Relaxed structures: Ti2MoC2Si

One point defect at a time was put into Ti2MoC2Si: C vacancy (next to 6 Ti); Si-on-C antisite (next to 3 Mo and 3 Ti). The perfect cell has 48 atoms. Its lattice was held, and the atoms relaxed.

Ti2MoC2Si (P63mc), relaxed in r2SCAN:
{"group": "P6_3mc", "cell": {"a": 3.072, "c": 17.391}, "sites": [["C", "2b", "1/3", "2/3", 0.5732], ["C", "2b", "1/3", "2/3", 0.9274], ["Mo", "2b", "1/3", "2/3", 0.3609], ["Si", "2a", 0, 0, 0.2518], ["Ti", "2a", 0, 0, 0.499], ["Ti", "2b", "1/3", "2/3", 0.1378]]}

Ti2MoC2Si (P63mc), relaxed in PBEsol:
{"group": "P6_3mc", "cell": {"a": 3.044, "c": 17.354}, "sites": [["C", "2b", "1/3", "2/3", 0.5727], ["C", "2b", "1/3", "2/3", 0.9278], ["Mo", "2b", "1/3", "2/3", 0.3615], ["Si", "2a", 0, 0, 0.2513], ["Ti", "2a", 0, 0, 0.4993], ["Ti", "2b", "1/3", "2/3", 0.1374]]}

Ti2MoC2Si (P63mc), relaxed in r2SCAN+D3(BJ):
{"group": "P6_3mc", "cell": {"a": 3.057, "c": 17.32}, "sites": [["C", "2b", "1/3", "2/3", 0.5732], ["C", "2b", "1/3", "2/3", 0.9275], ["Mo", "2b", "1/3", "2/3", 0.3606], ["Si", "2a", 0, 0, 0.2515], ["Ti", "2a", 0, 0, 0.4992], ["Ti", "2b", "1/3", "2/3", 0.1381]]}

A neutral C vacancy (next to 6 Ti) in Ti2MoC2Si (P63mc), 48-atom cell, relaxed in r2SCAN:
{"group": "P3m1", "cell": {"a": 6.145, "c": 17.391}, "sites": [["C", "1a", 0, 0, 0.0726], ["C", "1c", "2/3", "1/3", 0.5732], ["C", "1c", "2/3", "1/3", 0.9266], ["C", "3d", 0.0004, 0.5002, 0.0724], ["C", "3d", 0.1663, 0.3325, 0.5718], ["C", "3d", 0.1666, 0.3333, 0.9267], ["C", "3d", 0.5005, 0.0009, 0.4275], ["Mo", "1a", 0, 0, 0.6374], ["Mo", "1c", "2/3", "1/3", 0.1374], ["Mo", "3d", 0.0039, 0.5019, 0.64], ["Mo", "3d", 0.1668, 0.3335, 0.1392], ["Si", "1b", "1/3", "2/3", 0.248], ["Si", "1b", "1/3", "2/3", 0.7482], ["Si", "3d", 0.3334, 0.1667, 0.7482], ["Si", "3d", 0.3364, 0.1682, 0.2484], ["Ti", "1a", 0, 0, 0.8624], ["Ti", "1b", "1/3", "2/3", 0.001], ["Ti", "1b", "1/3", "2/3", 0.5001], ["Ti", "1c", "2/3", "1/3", 0.3643], ["Ti", "3d", 0.0003, 0.5001, 0.8621], ["Ti", "3d", 0.1709, 0.3417, 0.3601], ["Ti", "3d", 0.333, 0.1665, 0.0008], ["Ti", "3d", 0.345, 0.1725, 0.5034]]}

A neutral C vacancy (next to 6 Ti) in Ti2MoC2Si (P63mc), 48-atom cell, relaxed in PBEsol:
{"group": "P3m1", "cell": {"a": 6.088, "c": 17.354}, "sites": [["C", "1a", 0, 0, 0.0722], ["C", "1c", "2/3", "1/3", 0.573], ["C", "1c", "2/3", "1/3", 0.927], ["C", "3d", 0.0004, 0.5002, 0.0719], ["C", "3d", 0.1664, 0.3328, 0.5714], ["C", "3d", 0.1667, 0.3333, 0.9271], ["C", "3d", 0.5004, 0.0008, 0.4278], ["Mo", "1a", 0, 0, 0.6369], ["Mo", "1c", "2/3", "1/3", 0.137], ["Mo", "3d", 0.0033, 0.5016, 0.6393], ["Mo", "3d", 0.1667, 0.3335, 0.1386], ["Si", "1b", "1/3", "2/3", 0.2485], ["Si", "1b", "1/3", "2/3", 0.7487], ["Si", "3d", 0.3332, 0.1666, 0.7487], ["Si", "3d", 0.336, 0.168, 0.2489], ["Ti", "1a", 0, 0, 0.8628], ["Ti", "1b", "1/3", "2/3", 0.0007], ["Ti", "1b", "1/3", "2/3", 0.5], ["Ti", "1c", "2/3", "1/3", 0.3646], ["Ti", "3d", 0.0003, 0.5001, 0.8625], ["Ti", "3d", 0.1706, 0.3411, 0.3608], ["Ti", "3d", 0.333, 0.1665, 0.0006], ["Ti", "3d", 0.3444, 0.1722, 0.5031]]}

A neutral C vacancy (next to 6 Ti) in Ti2MoC2Si (P63mc), 48-atom cell, relaxed in r2SCAN+D3(BJ):
{"group": "P3m1", "cell": {"a": 6.113, "c": 17.32}, "sites": [["C", "1a", 0, 0, 0.0725], ["C", "1c", "2/3", "1/3", 0.573], ["C", "1c", "2/3", "1/3", 0.9265], ["C", "3d", 0.0003, 0.5002, 0.0723], ["C", "3d", 0.1663, 0.3325, 0.5716], ["C", "3d", 0.1666, 0.3333, 0.9267], ["C", "3d", 0.5005, 0.0009, 0.4274], ["Mo", "1a", 0, 0, 0.6378], ["Mo", "1c", "2/3", "1/3", 0.1378], ["Mo", "3d", 0.0036, 0.5018, 0.6402], ["Mo", "3d", 0.1668, 0.3335, 0.1395], ["Si", "1b", "1/3", "2/3", 0.2483], ["Si", "1b", "1/3", "2/3", 0.7484], ["Si", "3d", 0.3335, 0.1667, 0.7485], ["Si", "3d", 0.336, 0.168, 0.2487], ["Ti", "1a", 0, 0, 0.862], ["Ti", "1b", "1/3", "2/3", 0.0009], ["Ti", "1b", "1/3", "2/3", 0.5], ["Ti", "1c", "2/3", "1/3", 0.3639], ["Ti", "3d", 0.0003, 0.5001, 0.8618], ["Ti", "3d", 0.1704, 0.3408, 0.36], ["Ti", "3d", 0.333, 0.1665, 0.0007], ["Ti", "3d", 0.3445, 0.1722, 0.5031]]}

A neutral Si-on-C antisite (next to 3 Mo and 3 Ti) in Ti2MoC2Si (P63mc), 48-atom cell, relaxed in r2SCAN:
{"group": "P3m1", "cell": {"a": 6.145, "c": 17.391}, "sites": [["C", "1a", 0, 0, 0.4286], ["C", "1c", "2/3", "1/3", 0.5733], ["C", "1c", "2/3", "1/3", 0.9219], ["C", "3d", 0.0004, 0.5002, 0.4287], ["C", "3d", 0.0006, 0.5003, 0.0715], ["C", "3d", 0.1671, 0.3341, 0.5729], ["C", "3d", 0.1678, 0.3356, 0.9241], ["Mo", "1a", 0, 0, 0.6381], ["Mo", "1c", "2/3", "1/3", 0.1377], ["Mo", "3d", 0.0001, 0.5001, 0.6392], ["Mo", "3d", 0.1844, 0.3688, 0.1457], ["Si", "1a", 0, 0, 0.0772], ["Si", "1b", "1/3", "2/3", 0.2564], ["Si", "1b", "1/3", "2/3", 0.7465], ["Si", "3d", 0.3277, 0.1639, 0.7469], ["Si", "3d", 0.3412, 0.1706, 0.2509], ["Ti", "1a", 0, 0, 0.8608], ["Ti", "1b", "1/3", "2/3", 0.5021], ["Ti", "1b", "1/3", "2/3", 0.9977], ["Ti", "1c", "2/3", "1/3", 0.366], ["Ti", "3d", 0.0033, 0.5016, 0.8573], ["Ti", "3d", 0.1659, 0.3318, 0.3644], ["Ti", "3d", 0.3335, 0.1667, 0.5023], ["Ti", "3d", 0.3502, 0.1751, 0.994]]}

A neutral Si-on-C antisite (next to 3 Mo and 3 Ti) in Ti2MoC2Si (P63mc), 48-atom cell, relaxed in PBEsol:
{"group": "P3m1", "cell": {"a": 6.088, "c": 17.354}, "sites": [["C", "1a", 0, 0, 0.4291], ["C", "1c", "2/3", "1/3", 0.5728], ["C", "1c", "2/3", "1/3", 0.9216], ["C", "3d", 0.0005, 0.5002, 0.4291], ["C", "3d", 0.0008, 0.5004, 0.0713], ["C", "3d", 0.1671, 0.3342, 0.5724], ["C", "3d", 0.1676, 0.3353, 0.9246], ["Mo", "1a", 0, 0, 0.6375], ["Mo", "1c", "2/3", "1/3", 0.1372], ["Mo", "3d", 0, 0.5, 0.6386], ["Mo", "3d", 0.1838, 0.3677, 0.1459], ["Si", "1a", 0, 0, 0.0758], ["Si", "1b", "1/3", "2/3", 0.2569], ["Si", "1b", "1/3", "2/3", 0.7468], ["Si", "3d", 0.3279, 0.1639, 0.7472], ["Si", "3d", 0.3401, 0.1701, 0.2515], ["Ti", "1a", 0, 0, 0.8611], ["Ti", "1b", "1/3", "2/3", 0.5018], ["Ti", "1b", "1/3", "2/3", 0.9982], ["Ti", "1c", "2/3", "1/3", 0.3662], ["Ti", "3d", 0.0037, 0.5018, 0.8577], ["Ti", "3d", 0.1658, 0.3316, 0.3648], ["Ti", "3d", 0.3335, 0.1668, 0.502], ["Ti", "3d", 0.3514, 0.1757, 0.9933]]}

A neutral Si-on-C antisite (next to 3 Mo and 3 Ti) in Ti2MoC2Si (P63mc), 48-atom cell, relaxed in r2SCAN+D3(BJ):
{"group": "P3m1", "cell": {"a": 6.113, "c": 17.32}, "sites": [["C", "1a", 0, 0, 0.4285], ["C", "1c", "2/3", "1/3", 0.5731], ["C", "1c", "2/3", "1/3", 0.9217], ["C", "3d", 0.0004, 0.5002, 0.4286], ["C", "3d", 0.0005, 0.5003, 0.0715], ["C", "3d", 0.1671, 0.3342, 0.5728], ["C", "3d", 0.1678, 0.3355, 0.9241], ["Mo", "1a", 0, 0, 0.6383], ["Mo", "1c", "2/3", "1/3", 0.1381], ["Mo", "3d", 0.0001, 0.5, 0.6395], ["Mo", "3d", 0.1837, 0.3675, 0.146], ["Si", "1a", 0, 0, 0.0768], ["Si", "1b", "1/3", "2/3", 0.2565], ["Si", "1b", "1/3", "2/3", 0.7467], ["Si", "3d", 0.3277, 0.1639, 0.7471], ["Si", "3d", 0.3408, 0.1704, 0.2512], ["Ti", "1a", 0, 0, 0.8605], ["Ti", "1b", "1/3", "2/3", 0.5019], ["Ti", "1b", "1/3", "2/3", 0.9979], ["Ti", "1c", "2/3", "1/3", 0.3655], ["Ti", "3d", 0.0033, 0.5017, 0.8571], ["Ti", "3d", 0.1659, 0.3317, 0.3641], ["Ti", "3d", 0.3335, 0.1668, 0.5021], ["Ti", "3d", 0.3502, 0.1751, 0.9939]]}
